BeCdSn2Bi4 (I-4)

BeCdSn2Bi4 was derived from BeCdSn2As4 (I-4) by replacing As by Bi.

r2SCAN: meta-GGA DFT (our DFT code), gave the structure
PBEsol: plane-wave DFT (our DFT code), relaxed for itself
PET-OMAD-S: machine-learned potential, relaxed for itself

Computing times, on virtual CPUs of a shared AMD EPYC server
Method | k-points | One run
r2SCAN (our DFT code) | 9×9×9 | 2.2 min on 2 CPUs
PBEsol (our DFT code) | 9×9×9 | 4 min on 1 CPU
TASK (VASP) | 9×9×9 | not given
r2SCAN+rVV10+SOC (our DFT code) | 9×9×9 | 3.2 min on 8 CPUs
HISS+SOC (our DFT code) | 5×5×5 | 6.1 min on 16 CPUs
HSE06 (our DFT code) | 9×9×9 | 1.9 min on 16 CPUs
PET-OMAD-S | n/a | under 1 s on 1 CPU
One run is the wall time to compute the 8-atom cell from scratch, at fixed geometry with those k-points, plus any analysis of its bands, orbitals and charges, which differs between methods.

The density of states is a broadened average over interpolated bands, and can be 20% or more from the value at the Fermi level itself.

The crystal is tetragonal (I-4). Its primitive cell in fractional coordinates:
a, b, c = 8.007, 8.007, 8.007 Å; α, β, γ = 132.31°, 132.31°, 69.74°
Be 0 0 0
Bi 0.6564 0.1039 0.9929
Bi 0.8961 0.889 0.5525
Bi 0.111 0.6635 0.0071
Bi 0.3365 0.3436 0.4475
Cd 0.25 0.75 0.5
Sn 0.5 0.5 0
Sn 0.75 0.25 0.5

At 0 K, r2SCAN finds no imaginary vibration at the zone centre. In r2SCAN it is unstable against its elements.

Property | r2SCAN | PBEsol | PET-OMAD-S
Formation energy (eV/atom) | 0.118 | 0.172 | 0.161
Volume per atom (Å³) | 34.42 | 33.70 | 33.59
Bulk modulus (GPa) | n/a | n/a | 39
Density of states at E_F (states/eV per atom) | 0.07 | 0.12 | n/a
Highest phonon at Γ (cm⁻¹) | 409 | 421 | 422

It has no band gap in r2SCAN. It has none in HSE06 either.